Relaxed structures: RbLiCl2

In RbLiCl2, one Cl atom in 24 (4-fold site) was replaced by S or Se. All runs used one cell of 48 atoms, in which the atoms and the lattice relaxed.

RbLiCl2 (Cmcm), relaxed in r2SCAN+rVV10:
{"group": "Cmcm", "cell": {"a": 4.09, "b": 14.355, "c": 7.099}, "sites": [["Cl", "4a", 0, 0, 0], ["Cl", "4c", 0, 0.3093, 0.75], ["Li", "4c", 0, 0.1046, 0.25], ["Rb", "4c", 0, 0.3704, 0.25]]}

S substituting for Cl (4-fold site) in RbLiCl2 (Cmcm), 1 in 24, spin-polarized, relaxed in HSE06:
{"group": "Imm2", "cell": {"a": 12.489, "b": 14.569, "c": 14.478}, "sites": [["Cl", "2a", 0, 0, 0.354], ["Cl", "4c", 0.164, 0, 0.8546], ["Cl", "4c", 0.1666, 0.5, 0.8563], ["Cl", "4d", 0, 0.125, 0.6651], ["Cl", "4d", 0, 0.2492, 0.9794], ["Cl", "4d", 0, 0.3747, 0.6682], ["Cl", "8e", 0.1659, 0.2514, 0.4772], ["Cl", "8e", 0.1677, 0.374, 0.1668], ["Cl", "8e", 0.1677, 0.1247, 0.1668], ["Li", "2a", 0, 0, 0.7682], ["Li", "2b", 0, 0.5, 0.7705], ["Li", "4c", 0.1684, 0, 0.2695], ["Li", "4c", 0.1706, 0.5, 0.2684], ["Li", "4d", 0, 0.2512, 0.5639], ["Li", "8e", 0.1677, 0.2495, 0.0637], ["Rb", "2a", 0, 0, 0.0368], ["Rb", "2b", 0, 0.5, 0.0401], ["Rb", "4c", 0.1667, 0, 0.5368], ["Rb", "4c", 0.1676, 0.5, 0.5384], ["Rb", "4d", 0, 0.2437, 0.2942], ["Rb", "8e", 0.1659, 0.2488, 0.7968], ["S", "2b", 0, 0.5, 0.3557]]}

S substituting for Cl (4-fold site) in RbLiCl2 (Cmcm), 1 in 24, spin-polarized, relaxed in PBEsol:
{"group": "Imm2", "cell": {"a": 12.342, "b": 14.301, "c": 14.26}, "sites": [["Cl", "2a", 0, 0, 0.3565], ["Cl", "4c", 0.1639, 0, 0.8576], ["Cl", "4c", 0.1665, 0.5, 0.8591], ["Cl", "4d", 0, 0.1251, 0.6652], ["Cl", "4d", 0, 0.2495, 0.977], ["Cl", "4d", 0, 0.3749, 0.6681], ["Cl", "8e", 0.1658, 0.2517, 0.4745], ["Cl", "8e", 0.1677, 0.1248, 0.1669], ["Cl", "8e", 0.1681, 0.374, 0.1668], ["Li", "2a", 0, 0, 0.7706], ["Li", "2b", 0, 0.5, 0.7729], ["Li", "4c", 0.1683, 0, 0.272], ["Li", "4c", 0.1712, 0.5, 0.2708], ["Li", "4d", 0, 0.2513, 0.5615], ["Li", "8e", 0.1678, 0.2494, 0.0612], ["Rb", "2a", 0, 0, 0.0385], ["Rb", "2b", 0, 0.5, 0.0418], ["Rb", "4c", 0.1665, 0, 0.538], ["Rb", "4c", 0.1674, 0.5, 0.5393], ["Rb", "4d", 0, 0.245, 0.2928], ["Rb", "8e", 0.1658, 0.2492, 0.7956], ["S", "2b", 0, 0.5, 0.3568]]}

S substituting for Cl (4-fold site) in RbLiCl2 (Cmcm), 1 in 24, spin-polarized, relaxed in r2SCAN:
{"group": "Imm2", "cell": {"a": 12.426, "b": 14.409, "c": 14.43}, "sites": [["Cl", "2a", 0, 0, 0.3554], ["Cl", "4c", 0.1639, 0, 0.8563], ["Cl", "4c", 0.1664, 0.5, 0.8575], ["Cl", "4d", 0, 0.1251, 0.6653], ["Cl", "4d", 0, 0.2495, 0.9782], ["Cl", "4d", 0, 0.3749, 0.6679], ["Cl", "8e", 0.1658, 0.2516, 0.4758], ["Cl", "8e", 0.1675, 0.1248, 0.1671], ["Cl", "8e", 0.1683, 0.374, 0.1665], ["Li", "2a", 0, 0, 0.7693], ["Li", "2b", 0, 0.5, 0.7715], ["Li", "4c", 0.1681, 0, 0.2708], ["Li", "4c", 0.1712, 0.5, 0.2694], ["Li", "4d", 0, 0.2512, 0.5627], ["Li", "8e", 0.1678, 0.2494, 0.0625], ["Rb", "2a", 0, 0, 0.0376], ["Rb", "2b", 0, 0.5, 0.0403], ["Rb", "4c", 0.1664, 0, 0.5369], ["Rb", "4c", 0.168, 0.5, 0.5389], ["Rb", "4d", 0, 0.2456, 0.2939], ["Rb", "8e", 0.1657, 0.2492, 0.7966], ["S", "2b", 0, 0.5, 0.3561]]}

S substituting for Cl (4-fold site) in RbLiCl2 (Cmcm), 1 in 24, spin-polarized, relaxed in r2SCAN+rVV10:
{"group": "Imm2", "cell": {"a": 12.325, "b": 14.227, "c": 14.333}, "sites": [["Cl", "2a", 0, 0, 0.3564], ["Cl", "4c", 0.1638, 0, 0.8575], ["Cl", "4c", 0.1664, 0.5, 0.8586], ["Cl", "4d", 0, 0.1251, 0.6653], ["Cl", "4d", 0, 0.2497, 0.9773], ["Cl", "4d", 0, 0.375, 0.6678], ["Cl", "8e", 0.1658, 0.2516, 0.4748], ["Cl", "8e", 0.1674, 0.1249, 0.1672], ["Cl", "8e", 0.1686, 0.3741, 0.1664], ["Li", "2a", 0, 0, 0.7703], ["Li", "2b", 0, 0.5, 0.7724], ["Li", "4c", 0.168, 0, 0.2718], ["Li", "4c", 0.1715, 0.5, 0.2702], ["Li", "4d", 0, 0.2512, 0.5618], ["Li", "8e", 0.1679, 0.2494, 0.0616], ["Rb", "2a", 0, 0, 0.038], ["Rb", "2b", 0, 0.5, 0.0403], ["Rb", "4c", 0.1663, 0, 0.5368], ["Rb", "4c", 0.1682, 0.5, 0.539], ["Rb", "4d", 0, 0.2464, 0.2937], ["Rb", "8e", 0.1656, 0.2493, 0.7966], ["S", "2b", 0, 0.5, 0.3569]]}

Se substituting for Cl (4-fold site) in RbLiCl2 (Cmcm), 1 in 24, spin-polarized, relaxed in HSE06:
{"group": "Imm2", "cell": {"a": 12.537, "b": 14.574, "c": 14.5}, "sites": [["Cl", "2a", 0, 0, 0.3538], ["Cl", "4c", 0.1616, 0, 0.855], ["Cl", "4c", 0.1667, 0.5, 0.8562], ["Cl", "4d", 0, 0.1251, 0.6644], ["Cl", "4d", 0, 0.249, 0.98], ["Cl", "4d", 0, 0.3746, 0.6691], ["Cl", "8e", 0.1658, 0.2522, 0.477], ["Cl", "8e", 0.1671, 0.125, 0.1676], ["Cl", "8e", 0.17, 0.3738, 0.1655], ["Li", "2a", 0, 0, 0.7673], ["Li", "2b", 0, 0.5, 0.7712], ["Li", "4c", 0.1681, 0, 0.27], ["Li", "4c", 0.1784, 0.5, 0.2659], ["Li", "4d", 0, 0.2519, 0.5636], ["Li", "8e", 0.1684, 0.2491, 0.0633], ["Rb", "2a", 0, 0, 0.0375], ["Rb", "2b", 0, 0.5, 0.0416], ["Rb", "4c", 0.1658, 0, 0.5355], ["Rb", "4c", 0.1695, 0.5, 0.5417], ["Rb", "4d", 0, 0.2448, 0.2936], ["Rb", "8e", 0.1655, 0.2488, 0.7971], ["Se", "2b", 0, 0.5, 0.3563]]}

Se substituting for Cl (4-fold site) in RbLiCl2 (Cmcm), 1 in 24, spin-polarized, relaxed in PBEsol:
{"group": "Imm2", "cell": {"a": 12.389, "b": 14.304, "c": 14.277}, "sites": [["Cl", "2a", 0, 0, 0.3562], ["Cl", "4c", 0.1615, 0, 0.8584], ["Cl", "4c", 0.1665, 0.5, 0.8591], ["Cl", "4d", 0, 0.1252, 0.6645], ["Cl", "4d", 0, 0.2494, 0.9777], ["Cl", "4d", 0, 0.3748, 0.669], ["Cl", "8e", 0.1656, 0.2529, 0.4742], ["Cl", "8e", 0.1671, 0.1252, 0.1679], ["Cl", "8e", 0.1706, 0.3738, 0.1654], ["Li", "2a", 0, 0, 0.7699], ["Li", "2b", 0, 0.5, 0.7737], ["Li", "4c", 0.1681, 0, 0.2725], ["Li", "4c", 0.1791, 0.5, 0.2682], ["Li", "4d", 0, 0.2522, 0.5612], ["Li", "8e", 0.1685, 0.2489, 0.0608], ["Rb", "2a", 0, 0, 0.0396], ["Rb", "2b", 0, 0.5, 0.0434], ["Rb", "4c", 0.1655, 0, 0.5367], ["Rb", "4c", 0.1695, 0.5, 0.5425], ["Rb", "4d", 0, 0.2463, 0.292], ["Rb", "8e", 0.1654, 0.2492, 0.7959], ["Se", "2b", 0, 0.5, 0.357]]}

Se substituting for Cl (4-fold site) in RbLiCl2 (Cmcm), 1 in 24, spin-polarized, relaxed in r2SCAN:
{"group": "Imm2", "cell": {"a": 12.474, "b": 14.415, "c": 14.447}, "sites": [["Cl", "2a", 0, 0, 0.3551], ["Cl", "4c", 0.1616, 0, 0.8568], ["Cl", "4c", 0.1665, 0.5, 0.8576], ["Cl", "4d", 0, 0.1252, 0.6647], ["Cl", "4d", 0, 0.2493, 0.9789], ["Cl", "4d", 0, 0.3748, 0.6687], ["Cl", "8e", 0.1657, 0.2525, 0.4756], ["Cl", "8e", 0.1669, 0.1252, 0.168], ["Cl", "8e", 0.1707, 0.3739, 0.1652], ["Li", "2a", 0, 0, 0.7687], ["Li", "2b", 0, 0.5, 0.7721], ["Li", "4c", 0.1679, 0, 0.2713], ["Li", "4c", 0.1787, 0.5, 0.2669], ["Li", "4d", 0, 0.2519, 0.5624], ["Li", "8e", 0.1685, 0.249, 0.0621], ["Rb", "2a", 0, 0, 0.0385], ["Rb", "2b", 0, 0.5, 0.0417], ["Rb", "4c", 0.1655, 0, 0.5356], ["Rb", "4c", 0.1702, 0.5, 0.542], ["Rb", "4d", 0, 0.2467, 0.2932], ["Rb", "8e", 0.1653, 0.2492, 0.7968], ["Se", "2b", 0, 0.5, 0.3567]]}

Se substituting for Cl (4-fold site) in RbLiCl2 (Cmcm), 1 in 24, spin-polarized, relaxed in r2SCAN+rVV10:
{"group": "Imm2", "cell": {"a": 12.373, "b": 14.233, "c": 14.346}, "sites": [["Cl", "2a", 0, 0, 0.356], ["Cl", "4c", 0.1616, 0, 0.8583], ["Cl", "4c", 0.1663, 0.5, 0.8587], ["Cl", "4d", 0, 0.1252, 0.6648], ["Cl", "4d", 0, 0.2494, 0.978], ["Cl", "4d", 0, 0.3749, 0.6685], ["Cl", "8e", 0.1656, 0.2525, 0.4744], ["Cl", "8e", 0.1669, 0.1253, 0.1681], ["Cl", "8e", 0.171, 0.3739, 0.1651], ["Li", "2a", 0, 0, 0.7697], ["Li", "2b", 0, 0.5, 0.773], ["Li", "4c", 0.168, 0, 0.2723], ["Li", "4c", 0.179, 0.5, 0.2676], ["Li", "4d", 0, 0.2519, 0.5614], ["Li", "8e", 0.1686, 0.2489, 0.0611], ["Rb", "2a", 0, 0, 0.0391], ["Rb", "2b", 0, 0.5, 0.0418], ["Rb", "4c", 0.1653, 0, 0.5356], ["Rb", "4c", 0.1704, 0.5, 0.5421], ["Rb", "4d", 0, 0.2474, 0.293], ["Rb", "8e", 0.1652, 0.2493, 0.7968], ["Se", "2b", 0, 0.5, 0.3573]]}
